Crystal record: Ru3CuAl4 (Cmmm)

Ru3CuAl4 was built from Ru3CoAl4 (Cmmm; itself made from RuAl by substitution) by replacing Co by Cu.

Structure relaxed by r2SCAN in the program VASP. Also run on that structure: the hybrid HSE06 (VASP). Relaxed separately: PBEsol (VASP) and the machine-learned potential PET-OMat-S.

Computing times, on virtual CPUs of a shared Intel Xeon server
Method | k-points | One run
r2SCAN (VASP) | 7×7×12 | not given
r2SCAN (GPAW) | 7×7×12 | 6.6 min on 8 CPUs
PBEsol (VASP) | 7×7×12 | not given
SCAN (VASP) | 7×7×12 | not given
r2SCAN-L (VASP) | 7×7×12 | not given
HSE06 (VASP) | 6×6×10 | not given
PET-OMat-S | n/a | under 1 s on 1 CPU
One run is the wall time to compute the 8-atom cell from scratch, at fixed geometry with those k-points, plus any analysis of its bands, orbitals and charges, which differs between methods. HSE06 (VASP) takes its exact exchange from every second k-point along each axis.

HSE06 tends to make a metal's bands too wide and its moments too large, so a GGA is often nearer to measurement. The density of states is a broadened average over interpolated bands, and can be 20% or more from the value at the Fermi level itself.

Property | r2SCAN | HSE06 | PBEsol | PET-OMat-S
Formation energy (eV/atom) | −0.717 | n/a | −0.630 | −0.633
Volume per atom (Å³) | 13.25 | n/a | 13.18 | 13.56
Bulk modulus (GPa) | n/a | n/a | n/a | 170
Density of states at E_F (states/eV per atom) | 0.26 | 0.18 | 0.31 | n/a

It has no band gap in r2SCAN, and the states at the Fermi level are mainly Ru d. It has none in HSE06 either.

At 0 K, PET-OMat-S finds no imaginary vibration in a supercell of 16 atoms.

data_Ru3CuAl4
_symmetry_space_group_name_H-M 'Cmmm'
_symmetry_Int_Tables_number 65
_cell_length_a 5.97
_cell_length_b 11.687
_cell_length_c 3.04
_cell_angle_alpha 90
_cell_angle_beta 90
_cell_angle_gamma 90
loop_
_atom_site_label
_atom_site_fract_x
_atom_site_fract_y
_atom_site_fract_z
Al1 0.2664 0.1308 0
Cu1 0 0 0.5
Ru1 0 0.2375 0.5
Ru2 0 0.5 0.5